Monoclinic Sr2HfAsO6 from first principles

This crystal was modelled from Sr2HfBiO6 (P21/c) by replacing Bi by As.

VASP relaxed the cell in r2SCAN, with PBE PAW potentials (O, As, Sr_sv, Hf_pv), a 520 eV cutoff, Gaussian smearing of 0.1 eV. A copy was also relaxed with PBEsol (VASP) and the machine-learned potential MACE-MPA-0.

Computing times, on virtual CPUs of a shared Intel Xeon server
Method | k-points | One run
r2SCAN (VASP) | 6×5×4 | 2.9 min on 12 CPUs
PBEsol (VASP) | 6×5×4 | 2.2 min on 8 CPUs
MACE-MPA-0 | n/a | under 1 s on 1 CPU
One run is the wall time to compute the 20-atom cell from scratch, at fixed geometry with those k-points, plus any analysis of its bands, orbitals and charges, which differs between methods.

A machine-learned potential finds that this structure, once disturbed, distorts and gains at least 38 meV per atom. Optical values are for the mean permittivity over polarisations, from direct transitions, broadened by 0.1 eV or more, and lack excitons, local fields and phonons. They have a k-mesh of their own (8×8×6), which can leave them a few per cent off. Free electrons have Gaussian fillings of 0.2 eV here, and an assumed damping of 0.1 eV. In tests on transparent crystals, the index at 589 nm was typically 11% too high in PBEsol and 6% too high in r2SCAN. In tests on known metals, the reflectance of orange or red light was typically 5 points off, but up to 30 in coloured ones such as copper and gold.

Property | Method and value
Formation energy (eV/atom) | r2SCAN gives −2.837, PBEsol gives −2.704, MACE-MPA-0 gives −2.758
Volume per atom (Å³) | r2SCAN gives 12.90, PBEsol gives 12.80, MACE-MPA-0 gives 13.36
Reflectance at 589 nm (%) | r2SCAN gives 7.9, PBEsol gives 11.6
Refractive index at 589 nm | r2SCAN gives 1.78, PBEsol gives 2.03

It has no band gap in r2SCAN, and the states at the Fermi level are mainly O p and As s. The hybrid HSE06 in the program VASP has no result, as it failed a test of convergence.

At 0 K, MACE-MPA-0 finds it unstable, with imaginary vibration at the zone centre (down to 93i cm⁻¹).

{"space_group": "P21/c (No. 14)", "abc_angstrom": [5.685, 5.667, 9.813], "angles": [90, 125.33, 90], "sites": [["O", "4e", 0.3, 0.0061, 0.2456], ["O", "4e", 0.1964, 0.233, 0.4717], ["O", "4e", 0.7618, 0.2248, 0.0283], ["Sr", "4e", 0.2461, 0.4849, 0.2494], ["Hf", "2d", 0.5, 0, 0.5], ["As", "2a", 0, 0, 0]]}